Crystal record: Sr2ZnGe3 (Cm)

Sr2ZnGe3 was modelled from Sr2ZnAl3 (Cm) by replacing Al by Ge.

Structure relaxed by PBEsol in our DFT code. Relaxed separately: the machine-learned potential PET-OMat-S.

Computing times, on virtual CPUs of a shared AMD EPYC server
Method | k-points | One run
PBEsol (our DFT code) | 10×10×7 | 1.8 min on 1 CPU
r2SCAN (our DFT code) | 10×10×7 | 1.8 min on 1 CPU
mBEEF (VASP) | 10×10×7 | not given
HSE06 (our DFT code) | 8×8×6 | 2 min on 6 CPUs
HSE03 (our DFT code) | 8×8×6 | 2.6 min on 6 CPUs
PET-OMat-S | n/a | under 1 s on 1 CPU
One run is the wall time to compute the 6-atom cell from scratch, at fixed geometry with those k-points, plus any analysis of its bands, orbitals and charges, which differs between methods.

The plasma energy is the unscreened one, from the bands' slopes on the Fermi surface, which was sampled on a fine grid of its own, and not on the k-mesh. It is not the plasmon's energy, which is shifted by transitions between bands. Among metals that have been measured, Drude fits to optical data mostly come within 10% of such values for simple and noble metals. They are up to about 40% lower for transition metals and their compounds, and lower still for strongly correlated ones. The mean over directions is a root mean square. The product ρλ of resistivity and mean free path follows from the Fermi surface alone, which was sampled on a fine grid of its own, and not on the k-mesh. It assumes one mean free path λ for all electrons, and gives neither ρ nor λ by itself. The smaller it is, the less resistivity a thin film's or wire's surfaces add. As a guide to real films it is rough: among metals that have been measured, fits to resistivity against thickness match it for some, and are larger for most, at times tenfold. The mean over directions is a harmonic one.

data_Sr2ZnGe3
_symmetry_space_group_name_H-M 'Cm'
_symmetry_Int_Tables_number 8
_cell_length_a 10.837
_cell_length_b 4.394
_cell_length_c 7.281
_cell_angle_alpha 90
_cell_angle_beta 127.21
_cell_angle_gamma 90
loop_
_atom_site_label
_atom_site_fract_x
_atom_site_fract_y
_atom_site_fract_z
Ge1 0.6334 0 0.4419
Ge2 0.3002 0 0.6293
Ge3 0.2512 0 0.9405
Zn1 0.6053 0 0.7767
Sr1 0.0021 0 0.0166
Sr2 0.894 0 0.3864

At 0 K, PBEsol finds no imaginary vibration in a supercell of 108 atoms.

Formation energy (eV/atom): PBEsol gives −0.470, PET-OMat-S gives −0.429
Volume per atom (Å³): PBEsol gives 23.01, PET-OMat-S gives 24.72
Drude plasma energy (mean over directions), in eV: PBEsol gives 1.74
Resistivity times mean free path, ρλ (mean over directions), in 10⁻¹⁶ Ω m²: PBEsol gives 78.4

It has no band gap in PBEsol. It has none in HSE06 or HSE03 either.